Relaxed structures: MgZn5S6

The amount of Ga in MgZn5S6 was varied, by putting it in place of one Zn atom (site 4 of 5) in cells of 36 and 12 atoms. In each cell the atoms and the lattice relaxed.

MgZn5S6 (P3m1), relaxed in PBEsol (Quantum ESPRESSO):
{"group": "P3m1", "cell": {"a": 3.81, "c": 18.794}, "sites": [["Mg", "1b", "1/3", "2/3", 0.3336], ["S", "1b", "1/3", "2/3", 0.1212], ["S", "1b", "1/3", "2/3", 0.464], ["S", "1b", "1/3", "2/3", 0.7929], ["S", "1c", "2/3", "1/3", 0.285], ["S", "1c", "2/3", "1/3", 0.6287], ["S", "1c", "2/3", "1/3", 0.9571], ["Zn", "1b", "1/3", "2/3", 0.6693], ["Zn", "1b", "1/3", "2/3", 0.9976], ["Zn", "1c", "2/3", "1/3", 0.1618], ["Zn", "1c", "2/3", "1/3", 0.5053], ["Zn", "1c", "2/3", "1/3", 0.8335]]}

Ga substituting for Zn (site 4 of 5) in MgZn5S6 (P3m1), 6.67% Ga, spin-polarized, relaxed in PBEsol (Quantum ESPRESSO):
{"group": "P31m", "cell": {"a": 6.632, "c": 18.854}, "sites": [["Ga", "1a", 0, 0, 0.6676], ["Mg", "1a", 0, 0, 0.3349], ["Mg", "2b", "1/3", "2/3", 0.3313], ["S", "1a", 0, 0, 0.1209], ["S", "1a", 0, 0, 0.4655], ["S", "1a", 0, 0, 0.798], ["S", "2b", "1/3", "2/3", 0.1223], ["S", "2b", "1/3", "2/3", 0.4613], ["S", "2b", "1/3", "2/3", 0.7937], ["S", "3c", 0, 0.331, 0.2848], ["S", "3c", 0, 0.3348, 0.9586], ["S", "3c", 0, 0.3504, 0.6262], ["Zn", "1a", 0, 0, 0.9974], ["Zn", "2b", "1/3", "2/3", 0.6704], ["Zn", "2b", "1/3", "2/3", 0.9992], ["Zn", "3c", 0, 0.332, 0.1618], ["Zn", "3c", 0, 0.3359, 0.8356], ["Zn", "3c", 0, 0.3375, 0.5028]]}

Ga substituting for Zn (site 4 of 5) in MgZn5S6 (P3m1), 20% Ga, relaxed in PBEsol (Quantum ESPRESSO) (doubtful):
12
Lattice="3.9062 0 0 -1.9531 3.3829 0 0 0 18.4588" pbc="T T T"
S 0 2.255 2.272
Zn 1.953 1.128 2.974
S 1.953 1.128 5.304
Mg 0 2.255 6.136
S 0 2.255 8.601
Zn 1.953 1.128 9.279
S 1.953 1.128 11.634
Ga 0 2.255 12.267
S 0 2.255 14.664
Zn 1.953 1.128 15.373
S 1.953 1.128 17.695
Zn 0 2.255 18.398
